Crystal record: Cd4SnS3Te2 (R3m)

The starting structure is that of SnGe4SeTe4 (R3m), with Se replaced by S and half of the Te replaced by S and Ge replaced by Cd in one ordered arrangement.

We optimised the atoms and lattice with plane-wave r2SCAN+rVV10 in VASP, keeping the symmetry. For comparison we relaxed it with rev-vdW-DF2 (VASP).

Computing times, on virtual CPUs of a shared Intel Xeon server
Method | k-points | One run
r2SCAN+rVV10 (VASP) | 9×9×9 | 5.8 min on 16 CPUs
rev-vdW-DF2 (VASP) | 9×9×9 | 3 min on 12 CPUs
mBEEF (VASP) | 9×9×9 | 4.6 min on 6 CPUs
HSE06 (VASP) | 8×8×8 | 2.5 h on 16 CPUs
One run is the wall time to compute the 10-atom cell from scratch, at fixed geometry with those k-points, plus any analysis of its bands, orbitals and charges, which differs between methods. HSE06 (VASP) takes its exact exchange from every second k-point along each axis.

The formation energy's elemental references include the S8 molecule. The density of states is a broadened average over interpolated bands, and can be 20% or more from the value at the Fermi level itself.

The crystal is trigonal (R3m). Its primitive cell in extended XYZ format, in Å:
10
Lattice="2.0362 3.5267 0 -2.0362 3.5267 0 0 -2.3511 16.5748" pbc="T T T"
S 0 0 5.266
S 0 2.351 8.222
S 0 0 14.916
Cd 0 4.702 6.742
Cd 0 0 9.715
Cd 0 2.351 13.34
Cd 0 4.702 16.325
Sn 0 2.351 3.606
Te 0 4.702 11.558
Te 0 4.702 1.644

Formation energy (eV/atom): r2SCAN+rVV10 gives −0.528, rev-vdW-DF2 gives −0.445
Volume per atom (Å³): r2SCAN+rVV10 gives 23.80, rev-vdW-DF2 gives 24.10
Density of states at E_F (states/eV per atom): r2SCAN+rVV10 gives 0.16, rev-vdW-DF2 gives 0.18

It has no band gap in r2SCAN+rVV10. It has none in HSE06 either.